Relaxed structures: VZn2Ga

In VZn2Ga, a fraction x of the Ga atoms was replaced by Al. Every composition used one cell of 12 atoms with 3 of these sites, and the atoms and the lattice relaxed.

VZn2Ga (C2/m), relaxed in r2SCAN:
{"group": "C2/m", "cell": {"a": 5.311, "b": 5.309, "c": 3.883, "beta": 90.03}, "sites": [["Ga", "2b", 0, 0.5, 0], ["V", "2a", 0, 0, 0], ["Zn", "4f", 0.25, 0.25, 0.5]]}

VZn2Ga (C2/m), relaxed in PBEsol:
{"group": "C2/m", "cell": {"a": 5.285, "b": 5.284, "c": 3.862, "beta": 90.02}, "sites": [["Ga", "2b", 0, 0.5, 0], ["V", "2a", 0, 0, 0], ["Zn", "4f", 0.25, 0.25, 0.5]]}

VZn2Ga (C2/m), relaxed in r2SCAN+SOC:
{"group": "C2/m", "cell": {"a": 5.31, "b": 5.309, "c": 3.883, "beta": 90.03}, "sites": [["Ga", "2b", 0, 0.5, 0], ["V", "2a", 0, 0, 0], ["Zn", "4f", 0.25, 0.25, 0.5]]}

VZn2Ga (C2/m), relaxed in HSE06:
{"group": "C2/m", "cell": {"a": 5.329, "b": 5.33, "c": 3.915, "beta": 90.04}, "sites": [["Ga", "2b", 0, 0.5, 0], ["V", "2a", 0, 0, 0], ["Zn", "4f", 0.25, 0.25, 0.5]]}

V3Zn6AlGa2 (C2/m), relaxed in PBEsol:
{"group": "C2/m", "cell": {"a": 9.351, "b": 5.295, "c": 6.551, "beta": 91.58}, "sites": [["Al", "2d", 0, 0.5, 0.5], ["Ga", "4i", 0.1666, 0, 0.8343], ["V", "2c", 0, 0, 0.5], ["V", "4i", 0.1678, 0.5, 0.8347], ["Zn", "4f", 0.25, 0.25, 0.5], ["Zn", "8j", 0.0824, 0.2509, 0.1679]]}

V3Zn6AlGa2 (C2/m), relaxed in r2SCAN+SOC:
{"group": "C2/m", "cell": {"a": 9.399, "b": 5.317, "c": 6.583, "beta": 91.66}, "sites": [["Al", "2d", 0, 0.5, 0.5], ["Ga", "4i", 0.1665, 0, 0.8345], ["V", "2c", 0, 0, 0.5], ["V", "4i", 0.1677, 0.5, 0.8346], ["Zn", "4f", 0.25, 0.25, 0.5], ["Zn", "8j", 0.0825, 0.2511, 0.1682]]}

V3Zn6AlGa2 (C2/m), relaxed in HSE06:
{"group": "C2/m", "cell": {"a": 9.465, "b": 5.334, "c": 6.616, "beta": 91.99}, "sites": [["Al", "2d", 0, 0.5, 0.5], ["Ga", "4i", 0.1667, 0, 0.8345], ["V", "2c", 0, 0, 0.5], ["V", "4i", 0.1675, 0.5, 0.8342], ["Zn", "4f", 0.25, 0.25, 0.5], ["Zn", "8j", 0.0825, 0.2509, 0.168]]}

V3Zn6Al2Ga (C2/m), relaxed in PBEsol:
{"group": "C2/m", "cell": {"a": 9.343, "b": 5.305, "c": 6.554, "beta": 91.36}, "sites": [["Al", "4i", 0.1668, 0.5, 0.3328], ["Ga", "2a", 0, 0, 0], ["V", "2b", 0, 0.5, 0], ["V", "4i", 0.1655, 0, 0.3318], ["Zn", "4e", 0.25, 0.25, 0], ["Zn", "8j", 0.0841, 0.2509, 0.6655]]}

V3Zn6Al2Ga (C2/m), relaxed in r2SCAN+SOC:
{"group": "C2/m", "cell": {"a": 9.391, "b": 5.325, "c": 6.584, "beta": 91.47}, "sites": [["Al", "4i", 0.1668, 0.5, 0.3327], ["Ga", "2a", 0, 0, 0], ["V", "2b", 0, 0.5, 0], ["V", "4i", 0.1656, 0, 0.3319], ["Zn", "4e", 0.25, 0.25, 0], ["Zn", "8j", 0.0841, 0.2511, 0.6653]]}

VZn2Al (C2/m), relaxed in r2SCAN:
{"group": "C2/m", "cell": {"a": 5.334, "b": 5.332, "c": 3.86, "beta": 90.03}, "sites": [["Al", "2b", 0, 0.5, 0], ["V", "2a", 0, 0, 0], ["Zn", "4f", 0.25, 0.25, 0.5]]}

VZn2Al (C2/m), relaxed in PBEsol:
{"group": "C2/m", "cell": {"a": 5.316, "b": 5.316, "c": 3.837, "beta": 90.02}, "sites": [["Al", "2b", 0, 0.5, 0], ["V", "2a", 0, 0, 0], ["Zn", "4f", 0.25, 0.25, 0.5]]}

VZn2Al (C2/m), relaxed in r2SCAN+SOC:
{"group": "C2/m", "cell": {"a": 5.333, "b": 5.333, "c": 3.86, "beta": 90.02}, "sites": [["Al", "2b", 0, 0.5, 0], ["V", "2a", 0, 0, 0], ["Zn", "4f", 0.25, 0.25, 0.5]]}

VZn2Al (C2/m), relaxed in HSE06:
{"group": "C2/m", "cell": {"a": 5.342, "b": 5.342, "c": 3.899, "beta": 90.04}, "sites": [["Al", "2b", 0, 0.5, 0], ["V", "2a", 0, 0, 0], ["Zn", "4f", 0.25, 0.25, 0.5]]}
